Relaxed structures: Na6S2O8FCl

In Na6S2O8FCl, every S atom was replaced by Se or Te. Each began in the structure of Na6S2O8FCl, and the atoms and the lattice relaxed within its symmetry.

Na6S2O8FCl (Fm-3m), relaxed in PBEsol (GPAW):
{"group": "Fm-3m", "cell": {"a": 10.076}, "sites": [["Cl", "4b", 0, 0, 0.5], ["F", "4a", 0, 0, 0], ["Na", "24e", 0, 0, 0.2228], ["O", "32f", 0.1644, 0.1644, 0.1644], ["S", "8c", 0.25, 0.25, 0.25]]}

Na6S2O8FCl (Fm-3m), relaxed in PBE+D4 (VASP):
{"group": "Fm-3m", "cell": {"a": 10.098}, "sites": [["Cl", "4b", 0, 0, 0.5], ["F", "4a", 0, 0, 0], ["Na", "24e", 0, 0, 0.2232], ["O", "32f", 0.1647, 0.1647, 0.1647], ["S", "8c", 0.25, 0.25, 0.25]]}

Na6Se2O8FCl (Fm-3m), relaxed in PBE+D4 (VASP):
{"group": "Fm-3m", "cell": {"a": 10.426}, "sites": [["Cl", "4b", 0, 0, 0.5], ["F", "4a", 0, 0, 0], ["Na", "24e", 0, 0, 0.2199], ["O", "32f", 0.1574, 0.1574, 0.1574], ["Se", "8c", 0.25, 0.25, 0.25]]}

Na6Te2O8FCl (Fm-3m), relaxed in PBE+D4 (VASP):
{"group": "Fm-3m", "cell": {"a": 10.789}, "sites": [["Cl", "4b", 0, 0, 0.5], ["F", "4a", 0, 0, 0], ["Na", "24e", 0, 0, 0.2125], ["O", "32f", 0.1515, 0.1515, 0.1515], ["Te", "8c", 0.25, 0.25, 0.25]]}

Na6Se2O8FCl (Fm-3m), held on the lattice of Na6S2O8FCl, relaxed in PBEsol (GPAW):
{"group": "Fm-3m", "cell": {"a": 10.076}, "sites": [["Cl", "4b", 0, 0, 0.5], ["F", "4a", 0, 0, 0], ["Na", "24e", 0, 0, 0.2225], ["O", "32f", 0.1554, 0.1554, 0.1554], ["Se", "8c", 0.25, 0.25, 0.25]]}

Na6Se2O8FCl (Fm-3m), held on the lattice of Na6S2O8FCl, relaxed in PBE+D4 (VASP):
{"group": "Fm-3m", "cell": {"a": 10.098}, "sites": [["Cl", "4b", 0, 0, 0.5], ["F", "4a", 0, 0, 0], ["Na", "24e", 0, 0, 0.2229], ["O", "32f", 0.1551, 0.1551, 0.1551], ["Se", "8c", 0.25, 0.25, 0.25]]}
